Relaxed structures: RbCl3

In RbCl3, one Cl atom in 18 (site 2 of 3) was replaced by S, Se or Br. All runs used one cell of 24 atoms, in which the atoms and the lattice relaxed.

RbCl3 (P-1), relaxed in HSE06:
{"group": "P-1", "cell": {"a": 6.236, "b": 7.153, "c": 8.675, "alpha": 99.53, "beta": 90.31, "gamma": 114.71}, "sites": [["Cl", "2i", 0.103, 0.1934, 0.8898], ["Cl", "2i", 0.2212, 0.44, 0.7463], ["Cl", "2i", 0.3488, 0.7064, 0.5936], ["Rb", "2i", 0.1624, 0.3182, 0.286]]}

RbCl3 (P-1), relaxed in PBEsol:
{"group": "P-1", "cell": {"a": 6.109, "b": 6.841, "c": 8.202, "alpha": 96.04, "beta": 90.51, "gamma": 115.32}, "sites": [["Cl", "2i", 0.1044, 0.188, 0.8914], ["Cl", "2i", 0.2327, 0.4603, 0.732], ["Cl", "2i", 0.3675, 0.7445, 0.5679], ["Rb", "2i", 0.1592, 0.3136, 0.2923]]}

RbCl3 (P-1), relaxed in r2SCAN+D3(BJ)-ATM:
{"group": "P-1", "cell": {"a": 6.133, "b": 6.88, "c": 8.034, "alpha": 97.11, "beta": 90.72, "gamma": 114.58}, "sites": [["Cl", "2i", 0.1099, 0.1973, 0.8828], ["Cl", "2i", 0.2393, 0.4741, 0.7287], ["Cl", "2i", 0.3725, 0.7601, 0.5682], ["Rb", "2i", 0.1591, 0.3098, 0.2945]]}

RbCl3 (P-1), relaxed in PBE0-1/3:
{"group": "P-1", "cell": {"a": 6.208, "b": 7.206, "c": 8.661, "alpha": 99.93, "beta": 90.21, "gamma": 114.72}, "sites": [["Cl", "2i", 0.1015, 0.1923, 0.8903], ["Cl", "2i", 0.2178, 0.4331, 0.7503], ["Cl", "2i", 0.3471, 0.7004, 0.5972], ["Rb", "2i", 0.1623, 0.3198, 0.2897]]}

S substituting for Cl (site 2 of 3) in RbCl3 (P-1), 1 in 18, spin-polarized, relaxed in HSE06:
24
Lattice="3.2136 5.0147 8.478 6.2947 1.5315 -8.5747 -9.2119 6.4279 -0.083" pbc="T T T"
Cl 3.245 4.749 -6.473
Rb 6.357 3.189 -6.248
Cl 3.256 2.804 -5.138
Cl 0.078 5.191 -3.553
Cl 6.322 5.158 -3.549
Rb 3.188 4.825 -2.494
Rb -3.042 4.861 -2.532
Cl 0.073 3.215 -2.253
S -2.887 10.026 -1.895
Cl -2.883 7.997 -1.094
Cl 0.07 1.383 -1.028
Cl 3.401 7.899 -1.049
Cl -3.053 5.029 0.839
Cl 0.279 11.554 0.777
Cl 3.095 5.092 0.892
Cl 0.232 9.747 2.033
Cl 3.142 3.264 2.116
Rb -2.913 8.062 2.316
Rb 3.329 8.138 2.339
Cl -6.044 7.71 3.333
Cl 0.2 7.792 3.37
Cl -2.935 10.116 4.909
Rb -6.039 9.727 5.967
Cl -2.913 8.165 6.26

S substituting for Cl (site 2 of 3) in RbCl3 (P-1), 1 in 18, spin-polarized, relaxed in PBEsol:
24
Lattice="3.1163 5.0773 8.243 6.1858 1.164 -8.1312 -9.0396 6.172 0.1648" pbc="T T T"
Cl 3.185 4.208 -5.883
Rb 6.217 2.771 -5.794
Cl 3.199 2.26 -4.577
Cl 6.203 5.046 -3.372
Cl 0.078 5.114 -3.419
Rb -2.968 4.586 -2.294
Rb 3.115 4.578 -2.26
Cl 0.066 3.149 -2.149
S -2.827 9.643 -1.551
Cl 0.048 1.262 -0.919
Cl -2.84 7.554 -0.806
Cl 3.369 7.48 -0.722
Cl -3.006 4.904 0.982
Cl 2.995 4.941 1.013
Cl 0.22 11.124 1.119
Cl 3.051 3.055 2.24
Cl 0.182 9.251 2.371
Rb -2.899 7.796 2.514
Rb 3.24 7.828 2.553
Cl -5.962 7.256 3.667
Cl 0.154 7.303 3.661
Cl -2.89 10.11 4.821
Rb -5.919 9.572 5.989
Cl -2.861 8.168 6.136

S substituting for Cl (site 2 of 3) in RbCl3 (P-1), 1 in 18, spin-polarized, relaxed in r2SCAN:
24
Lattice="3.1893 5.1575 8.1499 6.2591 1.2947 -8.0815 -9.0947 6.2504 0.1154" pbc="T T T"
Cl 3.244 4.316 -5.844
Rb 6.328 2.89 -5.743
Cl 3.271 2.345 -4.551
Cl 6.291 5.241 -3.372
Cl 0.091 5.276 -3.429
Rb -2.988 4.707 -2.321
Rb 3.163 4.784 -2.302
Cl 0.084 3.284 -2.169
S -2.802 9.863 -1.606
Cl 0.06 1.368 -0.962
Cl -2.841 7.752 -0.913
Cl 3.469 7.76 -0.833
Cl -3.032 4.915 0.995
Cl 3.052 5.018 1.012
Cl 0.332 11.315 1.093
Cl 3.114 3.101 2.213
Cl 0.265 9.398 2.306
Rb -2.855 7.91 2.431
Rb 3.35 7.981 2.483
Cl -5.942 7.354 3.583
Cl 0.225 7.416 3.569
Cl -2.869 10.322 4.701
Rb -5.93 9.764 5.865
Cl -2.835 8.351 5.999

S substituting for Cl (site 2 of 3) in RbCl3 (P-1), 1 in 18, spin-polarized, relaxed in PBE0-1/3:
24
Lattice="3.1696 5.0056 8.4653 6.2612 1.5351 -8.5856 -9.2184 6.541 -0.1064" pbc="T T T"
Cl 3.204 4.869 -6.554
Rb 6.292 3.209 -6.227
Cl 3.205 2.877 -5.208
Cl 6.285 5.124 -3.529
Cl 0.07 5.193 -3.52
Rb 3.165 4.81 -2.551
Rb -3.045 4.925 -2.597
Cl 0.042 3.181 -2.214
S -2.933 10.082 -1.877
Cl 3.355 7.921 -1.07
Cl -2.94 8.077 -1.1
Cl 0.017 1.377 -1.025
Cl 0.231 11.661 0.721
Cl -3.052 5.113 0.812
Cl 3.042 5.128 0.858
Cl 0.176 9.886 1.945
Cl 3.095 3.331 2.049
Rb -2.971 8.168 2.337
Rb 3.251 8.193 2.354
Cl -6.093 7.856 3.253
Cl 0.134 7.898 3.295
Cl -2.977 10.153 4.936
Rb -6.066 9.794 5.9
Cl -2.942 8.157 6.293

Se substituting for Cl (site 2 of 3) in RbCl3 (P-1), 1 in 18, spin-polarized, relaxed in HSE06:
24
Lattice="3.1729 4.9605 8.4437 6.3217 1.5951 -8.6281 -9.3053 6.5934 -0.146" pbc="T T T"
Cl 3.215 4.842 -6.517
Rb 6.328 3.284 -6.331
Cl 3.229 2.867 -5.194
Cl 0.047 5.249 -3.599
Cl 6.334 5.239 -3.581
Rb 3.148 4.906 -2.591
Rb -3.058 4.93 -2.526
Cl 0.033 3.281 -2.294
Se -2.959 10.068 -2.061
Cl 3.337 7.991 -1.183
Cl 0.016 1.452 -1.058
Cl -2.96 7.95 -1.059
Cl 0.141 11.733 0.622
Cl 3.143 5.134 0.805
Cl -3.117 5.059 0.874
Cl 0.133 9.923 1.876
Cl 3.138 3.314 2.041
Rb 3.259 8.217 2.203
Rb -3.018 8.154 2.263
Cl -6.187 7.934 3.211
Cl 0.13 7.964 3.21
Cl -2.983 10.175 4.872
Rb -6.089 9.915 5.856
Cl -2.988 8.21 6.197

Se substituting for Cl (site 2 of 3) in RbCl3 (P-1), 1 in 18, spin-polarized, relaxed in PBEsol:
24
Lattice="3.0767 5.0406 8.2323 6.2187 1.2212 -8.205 -9.0904 6.2763 0.1373" pbc="T T T"
Rb 6.211 2.829 -5.863
Cl 3.168 4.24 -5.917
Cl 3.189 2.288 -4.612
Cl 0.044 5.141 -3.478
Cl 6.211 5.135 -3.451
Rb 3.086 4.671 -2.366
Rb -2.965 4.623 -2.269
Cl 0.062 3.194 -2.181
Se -2.84 9.682 -1.646
Cl 0.073 1.329 -0.92
Cl 3.278 7.571 -0.834
Cl -2.829 7.511 -0.744
Cl 3.076 4.963 0.926
Cl -3.067 4.879 1.031
Cl 0.069 11.246 0.979
Cl 3.062 3.095 2.178
Cl 0.098 9.385 2.245
Rb 3.182 7.876 2.441
Rb -2.962 7.824 2.503
Cl -6.052 7.419 3.612
Cl 0.121 7.444 3.552
Cl -2.895 10.149 4.792
Rb -5.933 9.755 5.899
Cl -2.925 8.207 6.1

Se substituting for Cl (site 2 of 3) in RbCl3 (P-1), 1 in 18, spin-polarized, relaxed in r2SCAN:
24
Lattice="3.114 5.084 8.1504 6.3113 1.3176 -8.1824 -9.1698 6.3443 0.1158" pbc="T T T"
Rb 6.309 2.921 -5.856
Cl 3.22 4.306 -5.91
Cl 3.252 2.334 -4.606
Cl 0.07 5.308 -3.506
Cl 6.3 5.277 -3.464
Rb 3.145 4.823 -2.407
Rb -2.98 4.737 -2.313
Cl 0.088 3.337 -2.219
Se -2.825 9.856 -1.678
Cl 0.09 1.441 -0.975
Cl 3.367 7.792 -0.931
Cl -2.82 7.665 -0.804
Cl 3.102 4.985 0.927
Cl -3.115 4.872 1.028
Cl 0.141 11.36 0.961
Cl 3.096 3.088 2.16
Cl 0.136 9.462 2.198
Rb 3.244 7.974 2.384
Rb -2.973 7.882 2.469
Cl 0.146 7.485 3.485
Cl -6.093 7.456 3.567
Cl -2.915 10.327 4.695
Rb -5.984 9.902 5.806
Cl -2.936 8.361 5.997

Se substituting for Cl (site 2 of 3) in RbCl3 (P-1), 1 in 18, spin-polarized, relaxed in r2SCAN+D3(BJ)-ATM:
24
Lattice="3.0972 5.0451 7.9513 6.2898 1.3293 -7.9976 -9.0764 6.2372 0.1353" pbc="T T T"
Cl 3.219 4.226 -5.782
Rb 6.292 2.89 -5.66
Cl 3.253 2.253 -4.485
Cl 0.09 5.335 -3.443
Cl 6.276 5.348 -3.388
Rb 3.142 4.809 -2.382
Rb -2.943 4.681 -2.303
Cl 0.104 3.367 -2.163
Se -2.745 9.81 -1.603
Cl 0.091 1.46 -0.932
Cl 3.405 7.741 -0.92
Cl -2.714 7.586 -0.832
Cl 3.075 4.924 0.91
Cl -3.101 4.792 0.991
Cl 0.224 11.218 0.978
Cl 3.073 3.013 2.122
Cl 0.18 9.283 2.164
Rb -2.928 7.765 2.419
Rb 3.252 7.874 2.353
Cl 0.166 7.288 3.408
Cl -6.012 7.274 3.54
Cl -2.874 10.281 4.555
Rb -5.91 9.808 5.678
Cl -2.887 8.312 5.846

Se substituting for Cl (site 2 of 3) in RbCl3 (P-1), 1 in 18, spin-polarized, relaxed in PBE0-1/3:
24
Lattice="3.1547 4.9704 8.4396 6.2838 1.6027 -8.626 -9.283 6.6579 -0.1643" pbc="T T T"
Cl 3.192 4.951 -6.583
Rb 6.277 3.287 -6.284
Cl 3.204 2.926 -5.228
Cl 0.044 5.246 -3.569
Cl 6.301 5.222 -3.545
Rb 3.124 4.907 -2.638
Rb -3.057 5.007 -2.608
Cl 0.009 3.248 -2.249
Se -2.975 10.1 -2.051
Cl 3.311 8.019 -1.177
Cl -0.027 1.451 -1.045
Cl -2.984 7.998 -1.045
Cl 0.127 11.805 0.592
Cl -3.1 5.115 0.842
Cl 3.117 5.168 0.781
Cl 0.117 10.025 1.817
Cl 3.113 3.383 1.989
Rb -3.029 8.232 2.284
Rb 3.238 8.249 2.255
Cl -6.188 8.038 3.159
Cl 0.11 8.038 3.166
Cl -2.994 10.197 4.892
Rb -6.077 9.966 5.802
Cl -2.986 8.195 6.235

Br substituting for Cl (site 2 of 3) in RbCl3 (P-1), 1 in 18, relaxed in HSE06 (doubtful: two programs disagree under PBEsol):
24
Lattice="3.1618 5.0538 8.4187 6.3358 1.5645 -8.5823 -9.2678 6.5908 -0.0712" pbc="T T T"
Cl 3.205 4.86 -6.418
Rb 6.33 3.197 -6.171
Cl 3.214 2.871 -5.107
Cl 6.346 5.289 -3.569
Cl 0.065 5.229 -3.546
Rb 3.178 4.985 -2.566
Rb -3.028 4.886 -2.455
Br -2.887 9.843 -2.303
Cl 0.083 3.277 -2.217
Cl 3.333 8.058 -1.142
Cl 0.093 1.462 -0.962
Cl -2.844 7.89 -1.006
Cl 0.154 11.779 0.72
Cl 3.135 5.2 0.809
Cl -3.145 5.116 0.946
Cl 0.145 9.956 1.958
Cl 3.136 3.386 2.057
Rb 3.259 8.272 2.24
Rb -2.997 8.266 2.289
Cl -6.13 8.018 3.317
Cl 0.137 7.989 3.275
Cl -2.965 10.296 4.906
Rb -6.071 10.065 5.919
Cl -2.989 8.322 6.209

Br substituting for Cl (site 2 of 3) in RbCl3 (P-1), 1 in 18, relaxed in PBEsol (doubtful: two programs disagree under PBEsol):
24
Lattice="3.1123 5.1415 8.292 6.2063 1.3237 -8.2769 -8.9798 6.2776 0.1308" pbc="T T T"
Cl 3.158 4.446 -5.98
Rb 6.226 2.975 -5.885
Cl 3.186 2.479 -4.696
Cl 0.078 5.109 -3.456
Cl 6.213 5.223 -3.487
Rb 3.129 4.791 -2.379
Rb -2.923 4.615 -2.233
Cl 0.132 3.17 -2.146
Br -2.703 9.463 -2.021
Cl 0.185 1.318 -0.871
Cl 3.36 7.704 -0.86
Cl -2.612 7.49 -0.722
Cl 3.068 5.136 0.897
Cl 0.178 11.473 1.003
Cl -3.087 4.99 1.058
Cl 3.078 3.283 2.168
Cl 0.199 9.612 2.259
Rb 3.25 8.059 2.412
Rb -2.843 7.995 2.477
Cl -5.893 7.619 3.612
Cl 0.216 7.655 3.557
Cl -2.825 10.208 4.878
Rb -5.858 9.855 5.997
Cl -2.845 8.248 6.165

Br substituting for Cl (site 2 of 3) in RbCl3 (P-1), 1 in 18, relaxed in r2SCAN (doubtful: two programs disagree under PBEsol):
24
Lattice="3.2164 5.1126 8.1725 6.3103 1.4186 -8.1822 -9.0516 6.1555 0.0969" pbc="T T T"
Cl 3.265 4.357 -5.914
Rb 6.378 2.996 -5.804
Cl 3.286 2.38 -4.623
Cl 0.11 5.289 -3.499
Cl 6.322 5.404 -3.495
Rb 3.199 4.865 -2.409
Rb -2.945 4.659 -2.303
Cl 0.162 3.333 -2.197
Br -2.656 9.519 -2.038
Cl 0.205 1.448 -0.933
Cl 3.469 7.821 -0.919
Cl -2.567 7.531 -0.744
Cl 3.17 5.015 0.918
Cl -3.062 4.832 1.037
Cl 0.3 11.292 0.973
Cl 3.166 3.13 2.175
Cl 0.307 9.409 2.225
Rb 3.411 7.991 2.396
Rb -2.777 7.838 2.501
Cl 0.333 7.438 3.527
Cl -5.882 7.326 3.581
Cl -2.793 10.277 4.744
Rb -5.882 9.786 5.819
Cl -2.816 8.303 6.028

Br substituting for Cl (site 2 of 3) in RbCl3 (P-1), 1 in 18, relaxed in PBE0-1/3:
24
Lattice="3.1617 5.0759 8.371 6.2932 1.5841 -8.5254 -9.2648 6.6867 -0.1121" pbc="T T T"
Cl 3.183 4.997 -6.447
Rb 6.288 3.215 -6.092
Cl 3.193 2.954 -5.115
Cl 0.05 5.256 -3.496
Cl 6.313 5.291 -3.496
Rb 3.141 5.008 -2.587
Rb -3.047 4.992 -2.535
Br -2.93 9.933 -2.29
Cl 0.046 3.259 -2.173
Cl 3.304 8.115 -1.135
Cl 0.039 1.462 -0.968
Cl -2.902 7.979 -1.021
Cl 0.153 11.902 0.684
Cl 3.113 5.256 0.804
Cl -3.125 5.195 0.902
Cl 0.138 10.097 1.883
Cl 3.122 3.461 2.006
Rb 3.254 8.34 2.278
Rb -3.006 8.38 2.277
Cl -6.135 8.147 3.219
Cl 0.122 8.098 3.195
Cl -2.979 10.347 4.892
Rb -6.065 10.143 5.815
Cl -2.988 8.333 6.201
